ScMo2B6 (P6/mmm)

ScMo2B6 was built from ScV2B6 (P6/mmm) by replacing V by Mo.

r2SCAN: meta-GGA DFT (our DFT code), gave the structure
PBEsol: plane-wave DFT (our DFT code), relaxed for itself
PET-OMat-S: machine-learned potential, relaxed for itself
LAK: meta-GGA DFT (VASP), relaxed for itself

Computing times, on virtual CPUs of a shared Intel Xeon server
Method | k-points | One run
r2SCAN (our DFT code) | 7×7×10 | 35 s on 1 CPU
PBEsol (our DFT code) | 7×7×10 | 27 s on 1 CPU
r2SCAN-L (VASP) | 7×7×10 | not given
LAK (VASP) | 7×7×10 | not given
HSE06 (our DFT code) | 7×7×10 | 64 s on 4 CPUs
PET-OMat-S | n/a | under 1 s on 1 CPU
PBEsol+DMFT (w2dynamics) | 18×12×12 | not given
One run is the wall time to compute the 9-atom cell from scratch, at fixed geometry with those k-points, plus any analysis of its bands, orbitals and charges, which differs between methods. DMFT's k-points and times are for primitive cells, which can have fewer atoms, and one run covers its bands and all the iterations of its loop.

The density of states is a broadened average over interpolated bands, and can be 20% or more from the value at the Fermi level itself.

data_ScMo2B6
_symmetry_space_group_name_H-M 'P6/mmm'
_symmetry_Int_Tables_number 191
_cell_length_a 5.318
_cell_length_b 5.318
_cell_length_c 3.288
_cell_angle_alpha 90
_cell_angle_beta 90
_cell_angle_gamma 120
loop_
_atom_site_label
_atom_site_fract_x
_atom_site_fract_y
_atom_site_fract_z
B1 0 0.3346 0.5
Sc1 0 0 0
Mo1 0.3333 0.6667 0

Property | r2SCAN | PBEsol | PET-OMat-S | LAK
Formation energy (eV/atom) | −0.590 | −0.637 | −0.571 | −0.554
Volume per atom (Å³) | 8.95 | 8.80 | 9.06 | 9.16
Bulk modulus (GPa) | n/a | 283 | 246 | n/a
Density of states at E_F (states/eV per atom) | 0.42 | 0.41 | n/a | 0.45
Shear modulus (GPa) | n/a | 196 | 172 | n/a
Debye temperature from elasticity (K) | n/a | 887 | 836 | n/a
Highest phonon at Γ (cm⁻¹) | n/a | 859 | 868 | n/a

It has no band gap in r2SCAN, and the states at the Fermi level are mainly Mo d and B p. It has none in HSE06 either. Dynamical mean-field theory (PBEsol+DMFT in w2dynamics; U = 3.2 eV and J = 0.53 eV on Mo d) describes the paramagnet at 600 K. Such results depend on U and J. The paramagnet is a Fermi liquid. It has a mass enhancement of 1.2 and no large unscreened d moment.

At 0 K, PBEsol finds an imaginary vibration in a supercell of 144 atoms, which may only come from too few k-points, though PBEsol in the program Quantum ESPRESSO finds no imaginary vibration at the zone centre.